Relaxed structures from a DFT study of C on Ti's site in SrTiO3 (Pm-3m)

They can include metastable forms and reference structures, such as a clean host or a free molecule. Learned potentials proposed many of the starting structures, and made any amorphous part.

A periodic cell (CO36Sr12Ti11, charge +2), relaxed in r2SCAN:
60
Lattice="3.9067 7.8133 3.9067 3.9067 3.9067 -7.8133 -3.9067 7.8133 -3.9067" pbc="T T T"
O 0.083 9.803 -9.86
O 1.161 12.995 -9.701
C 2.337 13.921 -9.235
O 1.948 9.884 -7.893
O 2.188 13.828 -7.852
O 2.072 5.888 -7.85
Sr 0.018 7.785 -7.791
Sr -0.023 11.706 -7.768
Sr 3.967 15.654 -7.745
O 2.062 3.932 -5.977
O 0.038 9.817 -5.958
O 0.014 13.62 -5.98
Ti 1.851 5.804 -5.862
O 1.899 7.797 -5.914
O 3.935 9.592 -5.876
Ti -1.944 9.724 -5.897
Ti 1.948 9.727 -5.87
O 2.082 11.71 -5.921
Ti 5.867 9.811 -5.83
O 5.764 11.658 -5.836
Ti 2 13.628 -5.795
O 1.944 15.639 -5.791
O 3.894 6.034 -5.712
O 3.933 13.738 -5.739
O -1.96 9.73 -4.15
O 2.009 2.057 -4.022
Sr 0.071 3.858 -3.93
O 1.83 5.862 -3.934
O -1.89 6.051 -3.891
Sr 3.95 7.792 -3.876
Sr -3.856 7.862 -3.932
Sr 0.015 7.864 -3.91
O 5.822 9.657 -3.935
O 1.881 9.782 -3.889
Sr -0.058 11.596 -3.873
Sr 3.891 11.685 -3.909
O 1.851 13.551 -3.939
O 2.014 15.574 -2.15
O 3.88 13.544 -2.064
O -1.817 3.898 -2.018
O 1.842 3.938 -2.029
Ti 1.973 5.832 -1.974
Ti 5.977 9.743 -1.955
Ti -1.86 5.685 -1.938
O -0.025 6.062 -1.927
O 2.013 7.826 -1.94
O -0.446 9.402 -1.863
Ti 2.063 9.749 -1.919
O 3.885 9.852 -1.949
O -1.738 11.297 -1.854
O 1.788 11.688 -1.875
O -0.014 13.705 -1.885
Ti 1.915 13.665 -1.932
O 2.012 5.737 0.031
Sr 0.058 7.769 0.036
Sr 3.947 7.756 -0.03
O 1.829 9.728 -0.006
Sr 0.154 3.77 0.095
O 3.879 9.632 1.783
Ti 1.986 9.709 1.965

A periodic cell (CO36Sr12Ti11, charge +4), relaxed in r2SCAN:
60
Lattice="3.9067 7.8133 3.9067 3.9067 3.9067 -7.8133 -3.9067 7.8133 -3.9067" pbc="T T T"
Ti 1.945 9.678 -9.752
O 1.963 7.832 -9.686
O -0.006 9.771 -9.738
C 1.266 12.981 -9.392
O 1.588 13.296 -8.187
Sr 3.838 11.758 -7.873
Sr 0.039 7.803 -7.813
O 1.942 9.88 -7.829
Sr -0.174 11.555 -7.665
O 4.139 5.732 -6.052
Ti -2.005 9.714 -6.052
O 1.963 15.589 -6.101
O 3.893 13.687 -6.035
Ti 1.842 5.826 -5.906
O 2.039 7.787 -5.932
O 3.947 9.706 -5.85
Ti 1.956 9.755 -5.868
O 1.954 3.884 -5.823
O 0.02 5.918 -5.809
O -0.028 9.76 -5.802
O 1.994 11.738 -5.829
Ti 1.961 13.698 -5.762
O -1.933 7.877 -5.62
Sr 3.932 7.741 -3.99
O 5.921 9.812 -3.977
Sr 3.913 11.71 -3.964
Sr 0.143 11.861 -4.034
O 2.036 5.858 -3.917
Sr 0.045 7.815 -3.909
O 1.907 9.734 -3.913
O 5.79 13.597 -3.923
O 2.039 13.835 -3.939
O 1.889 17.437 -3.941
O -1.228 10.499 -2.534
O -2.087 8.041 -2.157
O 3.92 9.738 -2.051
Ti 5.9 9.746 -2.109
O 0.038 13.737 -2.054
O -0.035 5.922 -1.998
Ti 1.941 5.884 -1.999
Ti 2.077 9.806 -2.021
O 2.016 11.775 -2.048
O 1.933 3.849 -1.898
O 3.914 5.883 -1.945
O 1.882 7.85 -1.897
Ti 1.906 13.69 -1.888
O 0.021 1.943 -1.811
O -0.086 9.936 -1.835
O -1.765 11.633 -1.796
Sr 3.856 7.819 -0.089
Sr -0.016 3.926 -0.025
O 1.936 5.769 -0.016
O 2.032 9.872 -0.025
Sr 0.057 11.742 0.008
Sr 3.9 11.743 -0.03
O 1.909 13.62 0.013
Ti 1.947 5.945 1.839
O 1.94 7.823 1.829
Ti 1.935 9.757 1.898
Sr 3.832 7.768 3.823

A periodic cell (CO36Sr12Ti11, charge -2), relaxed in r2SCAN:
60
Lattice="3.9067 7.8133 3.9067 3.9067 3.9067 -7.8133 -3.9067 7.8133 -3.9067" pbc="T T T"
O -0.023 9.966 -9.723
Sr 0.146 11.778 -7.857
O 1.996 9.837 -7.795
Sr 3.927 15.685 -7.777
Sr 4.007 7.715 -7.686
Sr 3.889 11.717 -7.75
O 1.952 13.533 -7.657
O -0.02 9.558 -6.028
O 2.134 15.643 -5.962
O -0.087 6.015 -5.907
O 2.089 7.818 -5.931
Ti -1.9 9.819 -5.895
Ti 1.985 13.682 -5.862
O 3.711 5.629 -5.799
Ti 1.954 5.84 -5.827
O 5.645 8.005 -5.759
Ti 1.957 9.769 -5.837
Ti 5.888 9.794 -5.808
O 3.842 10.002 -5.769
O 3.872 13.467 -5.784
Ti 5.889 13.678 -5.824
O 5.573 15.574 -5.805
O 1.695 11.703 -5.727
O -1.904 9.927 -4.105
Sr 3.999 7.657 -3.997
Sr -0.037 7.817 -3.975
Sr -0.015 3.898 -3.881
O 1.813 6.003 -3.899
O 1.734 9.661 -3.896
O 5.896 9.964 -3.889
Sr -0.027 11.787 -3.922
Sr 3.916 11.75 -3.878
O 5.843 13.575 -3.914
O 1.865 13.762 -3.879
Sr 3.904 15.595 -3.917
Sr -3.736 7.935 -3.78
O 2.196 3.934 -2.167
O -1.663 7.609 -2.099
O 3.842 9.492 -2.073
O 2.025 11.654 -2.081
O -0.037 2.161 -1.988
Ti 2.062 9.72 -1.973
O -0.026 13.529 -1.958
O -0.003 5.472 -1.909
Ti -1.86 5.837 -1.914
Ti 1.938 5.877 -1.949
O 3.832 6.105 -1.937
O 1.582 7.829 -1.886
C -1.446 9.835 -1.932
Ti 5.926 9.797 -1.944
O -0.24 9.99 -1.908
Ti 1.94 13.691 -1.95
O 1.753 15.615 -1.873
O 5.546 11.695 -1.844
O 5.724 9.641 -0.075
O 1.865 9.852 -0.063
O 1.902 5.803 -0.021
Sr 3.922 7.804 0.039
O 1.931 13.499 -0.017
O 2.087 7.87 1.81

A periodic cell (CO36Sr12Ti11, charge +3, atomic moments summing to 0.9 μB), relaxed in r2SCAN:
60
Lattice="3.9067 7.8133 3.9067 3.9067 3.9067 -7.8133 -3.9067 7.8133 -3.9067" pbc="T T T"
O 0.866 12.825 -9.855
O 0.074 9.81 -9.827
O 2.292 13.771 -7.982
O 1.941 9.915 -7.879
O 2.103 5.839 -7.833
Sr -0.005 7.814 -7.773
Sr -0.056 11.635 -7.712
Sr 4.048 15.753 -7.645
O 0.029 13.615 -6.024
O 2.013 3.92 -5.93
Ti 1.806 5.812 -5.861
O 1.897 7.795 -5.942
O 3.952 9.556 -5.905
O 0.027 9.805 -5.883
O 2.08 11.722 -5.922
O 5.761 11.662 -5.869
O 1.947 15.625 -5.87
Ti -1.957 9.713 -5.835
Ti 1.965 9.725 -5.844
Ti 5.863 9.815 -5.84
Ti 2.009 13.645 -5.747
O 3.935 13.753 -5.738
O 3.894 5.978 -5.626
O -2.044 9.68 -4.069
O 1.851 5.88 -3.952
O 2.01 17.603 -3.989
Sr 0.074 3.854 -3.898
O -1.91 6.005 -3.88
Sr 0.012 7.849 -3.921
O 5.835 9.692 -3.944
O 1.931 9.769 -3.907
Sr -0.01 11.639 -3.907
Sr 3.888 11.669 -3.899
O 1.849 13.584 -3.937
Sr 3.943 7.831 -3.834
O 3.859 13.564 -2.074
O 1.999 15.57 -2.104
O 1.855 3.919 -2.019
Ti 1.992 5.839 -1.958
O -1.815 3.904 -1.949
Ti -1.859 5.698 -1.902
O -0.027 6.072 -1.934
O 2.015 7.823 -1.932
O -0.285 9.545 -1.944
Ti 2.063 9.758 -1.898
O 3.891 9.839 -1.921
Ti 5.96 9.762 -1.929
O 1.807 11.693 -1.9
O -0.02 13.693 -1.917
Ti 1.904 13.663 -1.903
O -1.632 11.354 -1.848
C -1.242 10.213 -1.366
O 2.017 5.734 0.002
Sr 0.067 7.758 0.047
Sr 3.959 7.779 -0.027
O 1.817 9.761 -0.004
Sr 0.118 3.778 0.06
O 3.869 9.65 1.779
Ti 1.986 9.714 1.977
Sr 3.864 7.763 3.792

A periodic cell (CO36Sr12Ti11, charge +3, atomic moments summing to 0.9 μB), relaxed in r2SCAN:
60
Lattice="3.9067 7.8133 3.9067 3.9067 3.9067 -7.8133 -3.9067 7.8133 -3.9067" pbc="T T T"
O 0.058 9.876 -9.777
Ti 2.008 9.652 -9.699
C 1.512 12.937 -9.153
O 1.917 13.348 -7.987
O 2.066 5.782 -7.835
O 2.012 9.811 -7.835
Sr -0.151 11.539 -7.665
Sr 3.952 11.64 -7.745
O 2.045 15.577 -6.062
O 0.03 9.636 -5.966
O 0.014 5.898 -5.899
O 2.132 7.746 -5.942
O 3.91 13.6 -5.885
Ti 1.831 5.816 -5.831
Ti -1.957 9.704 -5.827
Ti 1.964 9.707 -5.837
O 3.943 9.751 -5.792
O 1.944 11.676 -5.827
Ti 1.99 13.638 -5.784
O 5.81 15.629 -5.818
O 4.276 5.524 -5.695
O 5.785 7.778 -5.657
O -1.952 9.777 -4.065
Sr 0.062 11.757 -4.075
O 1.97 5.901 -3.951
O 5.939 9.839 -3.958
O 1.967 13.703 -3.961
O 1.957 17.468 -4.021
Sr 0.032 3.877 -3.882
Sr 3.9 7.72 -3.898
Sr -3.837 7.833 -3.875
Sr -0.05 7.806 -3.911
O 1.771 9.682 -3.884
Sr 3.923 11.7 -3.914
Sr 3.902 15.583 -3.885
O 1.962 3.899 -2.072
O -1.042 10.832 -2.086
O -0.016 5.82 -2.01
O 3.903 5.909 -1.988
Ti 2.14 9.738 -1.965
O 3.923 9.661 -2.037
Ti 5.967 9.735 -1.969
O 1.962 11.682 -2.041
O -0.003 13.572 -2.016
O 1.877 15.566 -1.997
Ti 1.957 5.837 -1.943
O 1.785 7.832 -1.916
O -1.756 8.048 -1.913
O 5.82 11.709 -1.941
Ti 1.881 13.64 -1.906
O 1.812 9.826 -0.089
Sr 0.092 3.814 0.018
O 1.924 5.738 -0.01
Sr 3.964 7.792 -0.007
O 1.949 13.671 -0.012
Sr 0.089 11.753 0.08
O 2.018 7.819 1.833
O 3.871 9.796 1.808
Ti 1.973 5.967 1.967
Ti 1.985 9.745 1.962

A periodic cell (CO36Sr12Ti11), relaxed in r2SCAN:
60
Lattice="3.9067 7.8133 3.9067 3.9067 3.9067 -7.8133 -3.9067 7.8133 -3.9067" pbc="T T T"
O 0.028 9.943 -9.777
O 2.074 13.568 -8.097
Sr 0.021 7.792 -7.769
O 1.97 9.762 -7.846
Sr 0.023 11.727 -7.815
O -0.014 9.742 -6.003
O 1.882 11.734 -5.962
O 2.024 15.601 -5.996
O 5.74 15.656 -5.953
O 3.75 5.793 -5.85
O 1.917 7.835 -5.857
O 5.828 7.935 -5.877
Ti -1.922 9.749 -5.853
O 3.864 13.615 -5.902
Ti 1.973 5.839 -5.835
Ti 1.946 9.758 -5.829
O 3.866 9.821 -5.813
Ti 1.972 13.637 -5.762
O -1.956 9.739 -4.076
Sr 4.019 7.731 -4.025
O 1.854 13.631 -3.964
O 5.819 13.726 -3.957
Sr 0.052 3.884 -3.896
O 1.799 5.871 -3.932
O -1.941 6.006 -3.888
Sr 0.007 7.82 -3.91
O 1.777 9.827 -3.911
O 5.869 9.824 -3.912
Sr 3.932 11.708 -3.878
Sr -3.817 7.909 -3.832
Sr -0.106 11.634 -3.803
O 3.914 5.947 -2.158
O 3.809 13.676 -2.052
O 1.902 15.613 -2.082
O 2.001 3.928 -2.039
Ti 1.995 5.845 -1.972
O 1.825 7.823 -2.006
O 3.86 9.682 -2.047
Ti 5.949 9.774 -1.96
O 5.706 11.703 -1.981
Ti -1.889 5.732 -1.896
O -0.022 5.808 -1.932
O -0.265 9.701 -1.877
Ti 2.06 9.721 -1.943
O 1.859 11.696 -1.918
O 0.004 13.698 -1.942
Ti 1.956 13.676 -1.877
O -1.784 8.06 -1.846
C -1.338 9.181 -1.376
O 2.018 5.889 -0.053
O 1.896 9.739 -0.054
O 5.789 9.736 -0.108
Sr 3.937 7.802 0.025
Sr 0 11.679 -0.015
Sr 0.141 3.759 0.139
Sr 0.169 7.623 0.16
O 1.98 7.858 1.936
O 3.865 9.85 1.882
Ti 2.022 5.806 2.017
Ti 1.979 9.715 1.969

A periodic cell (CO78Sr26Ti25), relaxed in r2SCAN:
130
Lattice="11.72 3.9067 0 0 11.72 -3.9067 3.9067 0 11.72" pbc="T T T"
O 1.77 7.861 -2.021
Ti 1.977 9.657 -1.993
O 3.87 9.667 -1.952
Ti 5.886 9.756 -1.963
Ti 9.785 9.758 -1.953
O 5.662 11.731 -2.007
O 2.18 11.991 -2.026
Ti 9.842 13.7 -1.966
O 11.726 13.931 -1.981
O 5.96 7.836 -1.881
O 7.787 9.937 -1.945
O 9.909 11.754 -1.904
O 7.763 13.535 -1.903
O 1.913 9.9 -0.052
O 5.84 1.994 0.018
Sr 3.915 3.918 0.027
Sr 7.813 3.934 -0.026
O 5.826 5.819 0.01
O 9.636 5.904 0.021
O 1.916 6.017 -0.022
Sr 3.911 7.805 0.021
Sr 7.809 7.808 0.027
O 9.725 9.775 0.017
O 5.842 9.851 0.006
Sr 3.881 11.72 0
Sr 7.833 11.697 0.018
Sr 11.708 11.718 0.025
O 9.765 13.729 0
Sr 11.76 7.75 0.095
O 2.065 1.803 0.257
C 2.584 1.382 1.363
O 3.645 1.958 1.829
Ti 5.958 1.909 1.903
O 9.533 3.888 1.934
O 1.834 4.068 1.896
O 11.555 5.736 1.942
Ti 1.945 5.842 1.93
Ti 9.78 5.837 1.935
O 3.872 5.865 1.949
O 5.738 7.843 1.911
O 2.007 7.917 1.949
Ti 1.935 9.779 1.943
Ti 5.847 9.769 1.94
Ti 9.771 9.755 1.942
O 3.881 9.917 1.934
O 9.622 11.756 1.935
Ti 9.757 13.68 1.916
O 5.79 3.863 2.017
Ti 5.84 5.861 1.958
O 7.703 5.938 2.009
O 9.795 7.839 2.002
O 7.776 9.711 1.983
O 11.669 9.933 1.953
O 5.944 11.753 2.034
O 11.684 13.616 1.972
Sr 3.79 3.848 3.809
Sr 11.827 7.689 3.782
O 5.703 1.897 3.884
Sr 7.806 3.94 3.895
Sr 11.793 4.009 3.857
O 9.718 5.832 3.941
O 5.785 5.932 3.928
Sr 3.874 7.81 3.888
Sr 7.801 7.801 3.893
O 5.797 9.73 3.921
O 9.755 9.824 3.907
O 13.654 9.813 3.924
Sr 3.869 11.7 3.886
Sr 7.826 11.694 3.864
Sr 11.722 11.723 3.893
O 9.701 13.661 3.916
O 13.667 13.714 3.925
O 1.965 1.992 4.053
Ti 5.825 1.949 5.774
O 7.766 2.091 5.809
O 5.708 3.916 5.803
Ti 5.838 5.83 5.846
Ti 13.677 5.85 5.831
Ti 9.77 5.85 5.841
O 9.629 7.818 5.829
Ti 5.853 9.735 5.844
Ti 9.814 9.706 5.798
Ti 13.678 9.752 5.838
O 7.794 9.854 5.816
O 5.745 11.749 5.825
Ti 9.769 13.672 5.822
O 9.826 3.927 5.921
O 13.542 3.934 5.933
O 7.766 5.774 5.872
O 3.874 5.998 5.899
O 11.687 5.983 5.931
O 13.767 7.856 5.932
O 3.882 9.677 5.899
O 11.705 9.661 5.868
O 9.866 11.727 5.897
O 13.533 11.748 5.868
Ti 13.672 13.675 5.855
O 11.687 13.82 5.852
O 3.911 1.86 5.963
O 5.925 7.83 5.958
Sr 7.985 11.547 7.632
Sr 3.872 3.902 7.796
Sr 7.827 3.918 7.776
Sr 11.713 3.925 7.802
O 5.831 5.776 7.844
O 9.701 5.922 7.834
Sr 3.874 7.788 7.781
Sr 7.824 7.768 7.785
Sr 11.727 7.801 7.812
O 9.751 9.718 7.814
O 13.643 9.822 7.84
O 5.87 9.891 7.821
Sr 11.755 11.697 7.781
O 13.615 13.656 7.836
O 5.869 2.063 7.852
O 13.712 5.884 7.908
Ti 5.876 1.917 9.655
O 9.604 3.92 9.746
O 7.788 1.838 9.831
O 13.774 3.924 9.831
Ti 5.856 5.778 9.786
O 11.685 5.752 9.752
Ti 9.755 5.852 9.762
Ti 13.667 5.868 9.771
O 7.774 6.02 9.783
O 13.524 7.841 9.786
O 15.608 9.643 9.782
O 3.942 2.08 9.932
O 5.976 3.895 9.951
Sr 3.915 0.035 11.708

A periodic cell (CO78Sr26Ti25, charge +2), relaxed in r2SCAN:
130
Lattice="11.72 3.9067 0 0 11.72 -3.9067 3.9067 0 11.72" pbc="T T T"
O 5.75 7.843 -1.952
Ti 1.989 9.596 -1.953
Ti 9.791 9.749 -1.953
Ti 5.865 9.782 -1.969
O 7.798 9.755 -2.003
O 3.858 9.95 -1.952
O 5.883 11.758 -1.996
O 9.729 11.765 -1.951
Ti 9.841 13.676 -1.967
O 11.758 13.72 -2.015
O 7.787 13.79 -1.959
O 2.031 7.816 -1.907
O 11.72 9.867 -1.914
O 1.919 1.977 -0.244
Sr 7.786 3.9 -0.057
O 1.916 9.972 -0.09
O 5.754 1.987 0.009
Sr 3.828 3.798 0.039
O 2.003 5.691 0.017
O 5.769 5.826 -0.019
O 9.837 5.876 -0.039
Sr 11.791 7.722 0.05
Sr 3.96 7.793 0.001
Sr 7.799 7.824 -0.022
O 5.879 9.783 -0.023
O 9.723 9.755 -0.018
Sr 3.97 11.706 0.049
Sr 7.832 11.697 0.001
Sr 11.664 11.707 -0.003
O 9.808 13.711 -0.043
O 7.778 5.724 1.841
O 1.856 7.803 1.825
O 7.832 13.607 1.839
O 9.858 3.927 1.896
Ti 5.795 5.852 1.941
Ti 1.933 5.991 1.945
O 5.908 7.786 1.882
O 9.715 7.768 1.949
O 11.748 9.597 1.893
O 3.887 9.677 1.892
Ti 9.766 9.739 1.948
Ti 5.86 9.758 1.945
Ti 1.938 9.87 1.94
O 5.808 11.698 1.941
O 9.858 11.696 1.9
Ti 9.758 13.671 1.944
O 11.731 13.725 1.919
O 1.16 1.263 2.013
O 3.465 1.601 2.029
Ti 5.963 1.961 1.972
O 5.661 3.88 1.967
Ti 9.637 5.821 1.958
O 3.872 5.907 1.999
O 7.819 9.787 1.967
O 2.154 3.479 2.081
O 11.7 6.021 2.064
C 2.341 2.205 2.486
O 5.764 1.943 3.86
O 2.196 2.08 3.863
Sr 7.803 3.9 3.94
Sr 11.659 3.912 3.943
O 9.619 5.818 3.886
O 5.918 5.915 3.888
Sr 7.801 7.826 3.91
Sr 11.742 7.844 3.912
Sr 3.915 7.851 3.923
O 5.82 9.693 3.883
O 9.805 9.786 3.883
O 13.623 9.755 3.865
Sr 3.909 11.713 3.891
Sr 7.814 11.721 3.876
Sr 11.688 11.759 3.924
O 9.777 13.642 3.868
O 13.675 13.668 3.857
Sr 3.966 3.996 3.981
O 11.728 5.828 5.685
O 5.894 11.705 5.704
O 2.007 0.026 5.843
O 5.914 3.933 5.805
O 3.903 5.849 5.798
Ti 9.776 5.876 5.845
O 9.81 7.819 5.817
O 7.804 9.726 5.821
Ti 5.857 9.782 5.85
O 13.71 11.736 5.81
O 3.903 2.005 5.945
Ti 5.853 1.955 5.867
O 9.724 3.908 5.865
Ti 5.875 5.88 5.871
O 7.808 5.921 5.926
Ti 13.678 5.922 5.91
O 13.63 7.84 5.878
O 5.812 7.851 5.92
O 3.893 9.829 5.872
Ti 9.756 9.78 5.852
O 11.717 9.827 5.883
Ti 13.661 9.799 5.855
O 9.719 11.727 5.864
O 11.704 13.634 5.857
Ti 9.726 13.679 5.855
Ti 13.652 13.689 5.858
O 5.955 1.988 7.702
Sr 3.906 3.918 7.798
Sr 7.824 3.892 7.789
Sr 11.691 3.919 7.811
O 5.788 5.903 7.804
O 9.843 5.898 7.787
O 13.528 5.875 7.759
Sr 3.878 7.792 7.769
Sr 7.857 7.789 7.78
Sr 11.703 7.837 7.822
O 9.727 9.752 7.796
O 13.709 9.825 7.796
Sr 11.721 11.717 7.799
Sr 7.805 11.765 7.79
O 13.641 13.673 7.79
O 5.871 9.971 7.856
O 3.863 1.901 9.577
O 5.779 3.916 9.632
Ti 5.846 1.909 9.725
O 7.831 2.009 9.678
O 9.827 3.914 9.709
O 13.596 3.921 9.727
O 7.795 5.809 9.68
O 13.717 7.837 9.707
Ti 5.866 5.745 9.753
Ti 9.754 5.848 9.767
O 11.698 5.948 9.825
Ti 13.671 5.869 9.777
Sr 3.91 0.039 11.667

A periodic cell (CO78Sr26Ti25, charge +4), relaxed in r2SCAN:
130
Lattice="11.72 3.9067 0 0 11.72 -3.9067 3.9067 0 11.72" pbc="T T T"
O 1.822 11.949 -2.154
O 3.864 9.838 -1.959
Ti 5.858 9.805 -1.957
Ti 9.77 9.758 -1.963
O 9.786 11.708 -2.009
Ti 9.806 13.647 -1.962
O 7.815 13.656 -2.005
O 1.958 7.813 -1.858
Ti 1.943 9.642 -1.943
O 7.806 9.808 -1.939
O 5.773 11.774 -1.931
O 11.715 13.686 -1.917
Sr 4.087 4.065 -0.134
O 5.807 1.955 0.004
Sr 7.826 3.907 -0.039
O 1.961 5.765 0.012
O 9.722 5.801 0.024
O 5.957 5.923 -0.009
Sr 3.951 7.849 -0.01
Sr 7.808 7.844 -0.003
Sr 11.691 7.862 0.007
O 5.847 9.746 -0.002
O 9.8 9.783 -0.001
O 1.93 9.906 -0.012
Sr 3.862 11.731 -0.04
Sr 7.824 11.691 -0.009
Sr 11.683 11.689 0.01
O 9.712 13.607 0.007
O 2.69 2.715 1.387
O 11.947 5.715 1.762
Ti 5.975 1.995 1.886
O 5.931 3.945 1.901
O 3.948 5.9 1.893
Ti 1.975 5.975 1.917
O 1.959 7.821 1.85
O 9.881 7.765 1.926
O 7.835 9.736 1.938
Ti 5.857 9.772 1.943
O 5.85 11.723 1.904
O 9.769 3.892 1.995
Ti 9.671 5.831 1.995
Ti 5.834 5.886 1.952
O 7.854 5.9 2.045
O 5.886 7.833 2.007
Ti 9.776 9.73 1.964
O 11.772 9.711 1.968
Ti 1.946 9.81 1.954
O 3.899 9.759 1.968
O 9.785 11.687 1.998
O 7.778 13.636 1.972
Ti 9.715 13.619 1.98
O 11.697 13.646 1.978
O 3.817 2.138 2.102
O 2.119 3.824 2.138
C 1.256 1.248 2.337
O 1.581 1.569 3.538
O 5.876 2.014 3.861
Sr 7.811 3.904 3.927
Sr 3.957 3.98 3.946
O 5.842 5.836 3.914
O 9.918 5.849 3.901
O 2.007 5.88 3.867
Sr 3.925 7.833 3.918
Sr 7.803 7.835 3.932
Sr 11.743 7.784 3.898
O 9.757 9.724 3.907
O 5.878 9.856 3.929
Sr 3.891 11.643 3.897
Sr 7.837 11.659 3.883
Sr 11.711 11.708 3.907
O 13.656 13.612 3.896
O 9.695 13.678 3.929
Sr 11.532 3.722 4.098
O 3.861 1.93 5.659
Ti 5.833 1.936 5.735
O 13.672 7.761 5.699
O 7.83 5.858 5.809
O 3.903 9.763 5.835
O 11.728 9.756 5.83
Ti 13.674 9.756 5.829
O 9.755 11.722 5.844
Ti 13.662 13.652 5.844
O 5.86 3.893 5.907
O 9.736 3.882 5.866
O 13.666 3.913 5.926
O 11.75 5.838 5.943
O 3.916 5.851 5.896
Ti 5.872 5.856 5.85
Ti 9.782 5.867 5.869
O 5.863 7.819 5.855
O 9.775 7.804 5.88
Ti 5.865 9.757 5.875
O 7.81 9.77 5.887
Ti 9.776 9.756 5.854
O 13.671 11.7 5.882
Ti 9.75 13.663 5.851
O 11.702 13.669 5.87
Ti 13.674 5.861 6.019
O 5.862 11.768 6.037
Sr 15.557 15.521 7.746
O 5.74 1.893 7.792
Sr 7.846 3.934 7.767
Sr 3.911 3.973 7.793
O 9.745 5.849 7.807
O 5.909 5.862 7.838
O 13.852 5.937 7.822
Sr 3.896 7.778 7.786
Sr 7.832 7.806 7.801
Sr 11.706 7.851 7.826
O 5.826 9.734 7.848
O 13.659 9.672 7.793
O 9.778 9.804 7.814
Sr 7.856 11.671 7.794
Sr 11.741 11.695 7.784
O 13.681 13.696 7.802
Sr 11.687 3.877 7.851
Ti 5.845 1.926 9.573
O 13.681 3.913 9.702
O 3.926 5.856 9.745
Ti 9.805 5.903 9.735
O 11.76 5.886 9.694
O 9.756 7.845 9.727
O 5.869 3.864 9.839
O 9.787 3.922 9.767
Ti 5.874 5.796 9.767
O 7.832 5.883 9.792
O 13.693 7.809 9.813
O 7.749 1.967 9.876
Ti 13.695 5.863 9.853
O 3.97 1.969 10.001

A periodic cell (CO78Sr26Ti25, charge +3, atomic moments summing to 0.9 μB), relaxed in r2SCAN:
130
Lattice="11.72 3.9067 0 0 11.72 -3.9067 3.9067 0 11.72" pbc="T T T"
O 5.761 7.839 -1.964
Ti 1.985 9.584 -1.957
O 7.806 9.747 -1.993
Ti 5.868 9.79 -1.967
O 3.858 9.967 -1.951
O 9.734 11.74 -1.979
O 5.888 11.754 -1.975
Ti 9.839 13.673 -1.97
O 11.753 13.679 -2.014
O 2.048 7.803 -1.895
Ti 9.791 9.755 -1.949
O 11.737 9.836 -1.915
O 7.801 13.768 -1.939
O 1.85 1.903 -0.169
Sr 7.786 3.881 -0.055
O 1.914 9.976 -0.088
O 5.809 1.976 0.007
Sr 3.896 3.841 -0.012
O 2.024 5.689 0.021
O 5.768 5.837 -0.016
O 9.9 5.842 -0.017
Sr 11.757 7.75 0.007
Sr 3.971 7.799 0.002
Sr 7.795 7.838 -0.024
O 5.882 9.768 -0.021
O 9.748 9.764 -0.014
Sr 7.841 11.694 0
Sr 11.669 11.693 -0.007
O 9.814 13.666 -0.035
Sr 4 11.691 0.055
O 0.835 1.029 1.837
O 7.77 5.745 1.826
O 1.862 7.813 1.815
O 7.836 13.604 1.848
O 9.832 3.911 1.919
Ti 9.603 5.816 1.948
Ti 5.795 5.857 1.948
Ti 1.949 6.003 1.95
O 5.916 7.793 1.895
O 9.741 7.76 1.924
O 11.772 9.572 1.898
O 3.894 9.69 1.894
Ti 1.952 9.86 1.936
O 5.823 11.696 1.939
O 9.875 11.685 1.926
O 11.736 13.72 1.938
O 3.634 1.752 1.971
Ti 5.975 1.967 1.981
O 5.687 3.892 1.964
O 3.886 5.934 2.011
Ti 9.779 9.724 1.952
Ti 5.875 9.751 1.95
O 7.835 9.782 1.962
Ti 9.764 13.645 1.954
O 2.282 3.546 2.087
O 11.718 5.938 2.167
C 2.677 2.411 2.553
O 2.272 2.021 3.723
O 5.771 1.966 3.875
O 9.655 5.84 3.868
O 5.93 5.908 3.904
Sr 7.808 7.827 3.916
Sr 3.931 7.856 3.934
Sr 11.742 7.862 3.942
O 5.84 9.698 3.886
O 9.815 9.76 3.886
O 13.648 9.773 3.867
Sr 3.931 11.704 3.89
Sr 7.818 11.711 3.887
Sr 11.692 11.745 3.918
O 9.75 13.649 3.878
O 13.684 13.66 3.851
Sr 11.632 3.84 3.993
Sr 7.819 3.897 3.952
Sr 4.063 4.087 4.084
O 11.763 5.832 5.634
O 5.884 11.693 5.719
O 2.011 0.034 5.824
O 5.928 3.931 5.843
O 9.746 3.901 5.848
O 3.924 5.874 5.832
Ti 9.801 5.868 5.85
O 9.821 7.812 5.835
O 13.663 7.823 5.803
O 7.818 9.734 5.829
O 3.901 9.774 5.849
O 13.693 11.723 5.82
O 11.709 13.634 5.828
Ti 13.645 13.664 5.838
Ti 5.87 1.949 5.888
O 3.902 2.003 5.929
Ti 5.909 5.894 5.905
O 7.84 5.913 5.921
O 5.856 7.84 5.928
Ti 5.87 9.773 5.851
Ti 9.769 9.772 5.856
O 11.73 9.802 5.878
Ti 13.672 9.791 5.862
O 9.738 11.72 5.852
Ti 9.735 13.67 5.858
Ti 13.689 5.912 5.961
Sr 15.553 15.549 7.64
O 5.945 1.963 7.729
Sr 3.929 3.916 7.822
Sr 7.833 3.881 7.796
Sr 11.693 3.898 7.822
O 5.82 5.886 7.824
O 9.892 5.879 7.784
O 13.52 5.895 7.77
Sr 3.884 7.776 7.772
Sr 7.875 7.789 7.787
Sr 11.706 7.853 7.836
O 9.737 9.766 7.801
O 13.713 9.773 7.795
Sr 7.825 11.746 7.77
Sr 11.725 11.714 7.801
O 13.639 13.675 7.782
O 5.873 9.947 7.852
O 3.865 1.904 9.567
O 7.819 1.988 9.736
O 5.801 3.896 9.683
O 9.819 3.909 9.726
O 13.611 3.909 9.705
O 7.814 5.8 9.678
O 13.722 7.821 9.747
Ti 5.845 1.899 9.778
Ti 5.883 5.741 9.771
Ti 9.77 5.853 9.77
Ti 13.681 5.865 9.8
O 11.716 5.931 9.859
